Relaxed structures: Hf2TiS6

Biaxial strain was applied to Hf2TiS6 in the (0001) plane. Positive strain is tensile. The atoms and the rest of the lattice relaxed, so that the only stress is the imposed one.

Hf2TiS6 (P-3m1), -0.8% biaxial strain in the (0001) plane, relaxed in PBE+D3(BJ) (VASP):
{"group": "P-3m1", "cell": {"a": 3.502, "c": 17.07}, "sites": [["Hf", "2c", 0, 0, 0.33], ["S", "2d", "1/3", "2/3", 0.0802], ["S", "2d", "1/3", "2/3", 0.4177], ["S", "2d", "1/3", "2/3", 0.7578], ["Ti", "1a", 0, 0, 0]]}

Hf2TiS6 (P-3m1), +0.8% biaxial strain in the (0001) plane, relaxed in PBE+D3(BJ) (VASP):
{"group": "P-3m1", "cell": {"a": 3.558, "c": 16.97}, "sites": [["Hf", "2c", 0, 0, 0.3298], ["S", "2d", "1/3", "2/3", 0.0792], ["S", "2d", "1/3", "2/3", 0.4166], ["S", "2d", "1/3", "2/3", 0.757], ["Ti", "1a", 0, 0, 0]]}

Hf2TiS6 (P-3m1), +1.6% biaxial strain in the (0001) plane, relaxed in PBE+D3(BJ) (VASP):
{"group": "P-3m1", "cell": {"a": 3.586, "c": 16.915}, "sites": [["Hf", "2c", 0, 0, 0.3298], ["S", "2d", "1/3", "2/3", 0.0787], ["S", "2d", "1/3", "2/3", 0.4161], ["S", "2d", "1/3", "2/3", 0.7565], ["Ti", "1a", 0, 0, 0]]}

Hf2TiS6 (P-3m1), +1.6% biaxial strain in the (0001) plane, other dimensions held, relaxed in PBE+D3(BJ) (VASP):
{"group": "P-3m1", "cell": {"a": 3.586, "c": 17.022}, "sites": [["Hf", "2c", 0, 0, 0.3298], ["S", "2d", "1/3", "2/3", 0.0783], ["S", "2d", "1/3", "2/3", 0.4156], ["S", "2d", "1/3", "2/3", 0.7561], ["Ti", "1a", 0, 0, 0]]}
